Relaxed structures: LiH2N

One point defect at a time was put into LiH2N: Li vacancy (13-fold site); Li vacancy (4-fold site); N vacancy. The perfect cell has 32 atoms. Its lattice was held, and the atoms relaxed.

A neutral Li vacancy (13-fold site) in LiH2N (I-4), 32-atom cell, spin-polarized, relaxed in PBEsol (Quantum ESPRESSO):
31
Lattice="-5.1197 0 3.468 -5.1197 0 -3.468 0 -6.9359 0" pbc="T T T"
N -3.743 -6.862 -1.858
Li -4.873 -5.202 -1.734
Li -7.627 -1.734 -1.734
Li -5.091 -1.734 -1.734
N -3.743 -3.542 -1.61
H -8.425 -6.36 -1.168
H -3.04 -2.961 -1.116
H -3.638 -0.209 -0.862
H -7.271 -4.464 -0.669
H -6.688 -5.991 -0.447
N -6.417 -4.991 -0.373
H -1.917 -1.278 -0.4
H -1.099 -2.682 -0.306
N -6.217 -1.754 -0.062
Li -5.087 -3.486 0.03
N -1.097 -1.714 0.062
H -6.218 -0.786 0.306
N -1.297 -5.413 0.373
H -1.568 -4.413 0.447
H -7.037 -2.19 0.4
H -2.152 -5.94 0.669
H -8.757 -3.259 0.862
H -4.299 -6.412 1.038
H -8.16 -0.507 1.116
H -3.305 -4.044 1.168
Li -7.523 -5.202 1.734
N -3.869 -3.372 1.719
Li -4.976 -1.734 1.734
N -3.869 -0.096 1.749
H -4.299 -3.992 2.43
Li -5.087 -6.918 3.438

A neutral Li vacancy (4-fold site) in LiH2N (I-4), 32-atom cell, spin-polarized, relaxed in PBEsol (Quantum ESPRESSO):
{"group": "C2", "cell": {"a": 6.936, "b": 10.239, "c": 6.936, "beta": 90.0}, "sites": [["H", "4c", 0.0524, 0.6318, 0.1225], ["H", "4c", 0.0641, 0.6954, 0.3359], ["H", "4c", 0.0684, 0.1574, 0.862], ["H", "4c", 0.0689, 0.1413, 0.6261], ["H", "4c", 0.1227, 0.886, 0.4482], ["H", "4c", 0.123, 0.3438, 0.9305], ["H", "4c", 0.1423, 0.83, 0.0602], ["H", "4c", 0.1699, 0.3124, 0.5702], ["Li", "2b", 0, 0.5038, 0.5], ["Li", "4c", 0.2466, 0.9883, 0.7591], ["Li", "4c", 0.249, 0.2498, 0.2585], ["Li", "4c", 0.2494, 0.0107, 0.2326], ["N", "4c", 0.0045, 0.6214, 0.7402], ["N", "4c", 0.0121, 0.1206, 0.2519], ["N", "4c", 0.2393, 0.3862, 0.4947], ["N", "4c", 0.242, 0.373, 0.0103]]}

A neutral N vacancy in LiH2N (I-4), 32-atom cell, spin-polarized, relaxed in PBEsol (Quantum ESPRESSO):
31
Lattice="-5.1197 0 3.468 -5.1197 0 -3.468 0 -6.9359 0" pbc="T T T"
Li -5.197 -1.897 -1.831
N -3.94 -0.114 -1.771
Li -5.073 -5.368 -1.741
Li -2.668 -5.401 -1.476
N -3.929 -3.699 -1.549
H -8.118 -6.604 -1.109
H -6.698 -4.174 -1.091
H -3.182 -3.231 -1
H -3.941 -0.51 -0.813
H -6.57 -4.741 -0.458
H -1.97 -1.245 -0.516
H -1.258 -2.699 -0.429
N -6.291 -1.732 -0.135
N -1.194 -5.456 -0.005
Li -5.17 -3.393 0.007
N -1.191 -1.74 -0.041
H -6.318 -0.695 -0.004
Li -10.166 -0.141 0.011
H -1.421 -4.52 0.389
H -7.13 -2.062 0.381
H -1.877 -6.07 0.484
H -3.761 -6.564 0.909
H -8.787 -3.467 0.944
H -8.204 -0.516 1.263
H -3.215 -3.908 1.562
Li -5.093 -1.617 1.612
N -4.124 -3.417 1.681
Li -2.553 -1.769 1.657
Li -5.061 -5.278 1.93
N -3.826 -0.051 1.856
H -4.232 -3.367 2.711
